Crystal record: HfTaCu (P4/mmm)

This crystal was derived from HfTiCu (P4/mmm) by replacing Ti by Ta.

How was it computed?
We optimised the atoms and lattice with plane-wave r2SCAN in our DFT code, keeping the symmetry. For comparison we relaxed it with the hybrid HSE06 (our DFT code).

Computing times, on virtual CPUs of a shared AMD EPYC server
Method | k-points | One run
r2SCAN (our DFT code) | 12×12×4 | 57 s on 1 CPU
r2SCAN+rVV10 (our DFT code) | 12×12×4 | 44 s on 1 CPU
HSE06 (our DFT code) | 10×10×3 | 43 s on 6 CPUs
HSE12+SOC (our DFT code) | 10×10×3 | 1.7 min on 16 CPUs
One run is the wall time to compute the 6-atom cell from scratch, at fixed geometry with those k-points, plus any analysis of its bands, orbitals and charges, which differs between methods.

The plasma energy is the unscreened one, from the bands' slopes on the Fermi surface, which was sampled on a fine grid of its own, and not on the k-mesh. It is not the plasmon's energy, which is shifted by transitions between bands. Among metals that have been measured, Drude fits to optical data mostly come within 10% of such values for simple and noble metals. They are up to about 40% lower for transition metals and their compounds, and lower still for strongly correlated ones. The mean over directions is a root mean square. Spin-orbit coupling can matter with Hf and Ta: in tests on metals with 5d elements, it lowered the plasma energy by 5% typically and 17% at most. The product ρλ of resistivity and mean free path follows from the Fermi surface alone, which was sampled on a fine grid of its own, and not on the k-mesh. It assumes one mean free path λ for all electrons, and gives neither ρ nor λ by itself. The smaller it is, the less resistivity a thin film's or wire's surfaces add. As a guide to real films it is rough: among metals that have been measured, fits to resistivity against thickness match it for some, and are larger for most, at times tenfold. The mean over directions is a harmonic one, and can be far from the value in any one direction: here the values in the basal plane and along c differ by a factor of up to 1.6. Spin-orbit coupling can matter with Hf and Ta: in tests on W and Pt, it raised ρλ by 10 to 25%. HSE06 tends to make a metal's bands too wide and its moments too large, so a GGA is often nearer to measurement.

Where are the atoms?
data_HfTaCu
_symmetry_space_group_name_H-M 'P4/mmm'
_symmetry_Int_Tables_number 123
_cell_length_a 3.139
_cell_length_b 3.139
_cell_length_c 10.561
_cell_angle_alpha 90
_cell_angle_beta 90
_cell_angle_gamma 90
loop_
_atom_site_label
_atom_site_fract_x
_atom_site_fract_y
_atom_site_fract_z
Ta1 0.5 0.5 0.146
Cu1 0 0 0
Cu2 0.5 0.5 0.5
Hf1 0 0 0.3357

What is known of its stability?
At 0 K, PBEsol in our DFT code finds an imaginary vibration in a supercell of 192 atoms, which may only come from too few k-points, though PBEsol in the program VASP finds no imaginary vibration at the zone centre. In r2SCAN it is unstable against its elements.

What does the calculation predict?
Property | Method and value
Formation energy (eV/atom) | r2SCAN gives 0.035, HSE06 gives 0.047
Volume per atom (Å³) | r2SCAN gives 17.34, HSE06 gives 17.60
Drude plasma energy (mean over directions), in eV | r2SCAN gives 4.14
Resistivity times mean free path, ρλ (mean over directions), in 10⁻¹⁶ Ω m² | r2SCAN gives 10.3

It has no band gap in r2SCAN, and the states at the Fermi level are mainly Ta d and Hf d. It has none in HSE06 or HSE12+SOC either.